Ni2SeO4 (P4122)

The starting structure is that of Li2TeO4 (P4122), with Li replaced by Ni, and Te replaced by Se.

VASP relaxed the atoms and the lattice in PBE+U, with PBE PAW potentials (O, Ni_pv, Se), a 520 eV cutoff, Gaussian smearing of 0.05 eV, U = 6.2 eV on Ni d and 4×4×3 k-points along the computed cell's own vectors. r2SCAN was run once at that geometry, with no U, from the same starting spins. The spins are collinear and spin–orbit coupling is left out, so no moment has an orbital part. An atom's moment is the part within a sphere round it, so the atoms' moments needn't add up to the cell's. In a test, such moments on V to Ni lay typically 0.2 to 0.4 μB from measured ordered moments. In a test, a search of spin orders like the one below ended with antiparallel spins for three in four known antiferromagnets, and with parallel ones for seven in eight ferromagnets.

Computing times, on virtual CPUs of a shared Intel Xeon server
Method | k-points | Work | Runs | Total CPU time
PBE+U (VASP) | 4×4×3 | 1 cell of 28 atoms, relaxed | 7 | 8.3 h
r2SCAN (VASP) | 4×4×3 | 1 cell of 28 atoms, fixed geometry | 1 | 76 min
A total includes any relaxation, mostly from another method's geometry, and further runs for band edges, spin states, other properties or references, whose cells and meshes can differ.

A machine-learned potential finds that the relaxed structure, once disturbed, distorts and gains about 35 meV per atom or more. The PBE+U formation energy is against the pure elements, each relaxed by the same method but with no U on Ni. It includes the fitted corrections of Wang et al. (2021) that the Materials Project uses: −0.687 eV for each O and −2.541 eV for each Ni. In a test on known compounds, such values lay typically 0.05 eV per atom from measured enthalpies, and over 0.18 in one case of ten. It doesn't show whether the crystal is stable against other compounds.

The crystal is tetragonal, P4122 (No. 91), with a = 6.196 Å, c = 8.456 Å. These and the sites are of the conventional cell, and the computed one has 28 atoms.

Element | Site | Position | Spin moment in PBE+U (μB) | Spin moment in r2SCAN (μB)
O | 8d | 0.7213, 0.0058, 0.0111 | 0.00 | 0.03
O | 8d | 0.5281, 0.2315, 0.2464 | −0.02 | −0.02
Ni | 4c | 0.2473, 0.2473, 0.3750 | 1.77 | 1.58
Ni | 4b | 1/2, 0.2455, 0 | −1.76 | −1.62
Se | 4a | 0, 0.2760, 0 | 0.01 | 0.00

Property | Method and value
Net spin moment of the 28-atom cell | PBE+U gives 0.00 μB, r2SCAN gives 0.00 μB
Formation energy | PBE+U gives −1.055 eV/atom
Volume | PBE+U gives 11.59 Å³ per atom

In PBE+U the state given has antiparallel spins that cancel, and a gap at the computed k-points. Its spins started with sizes of 3 μB on Ni. The crystal was first relaxed from a start with parallel spins, and two other patterns of signs were then tried at that geometry. The lower lay 7 meV per atom of Ni below the first state, so it was relaxed in its turn and is the one given. The first had parallel spins, with a net moment of 16.00 μB for this cell. So small a difference leaves the true order open. The relaxation kept the symmetry of the atoms and their starting spins. Any distortions of under 0.02 Å were then averaged out.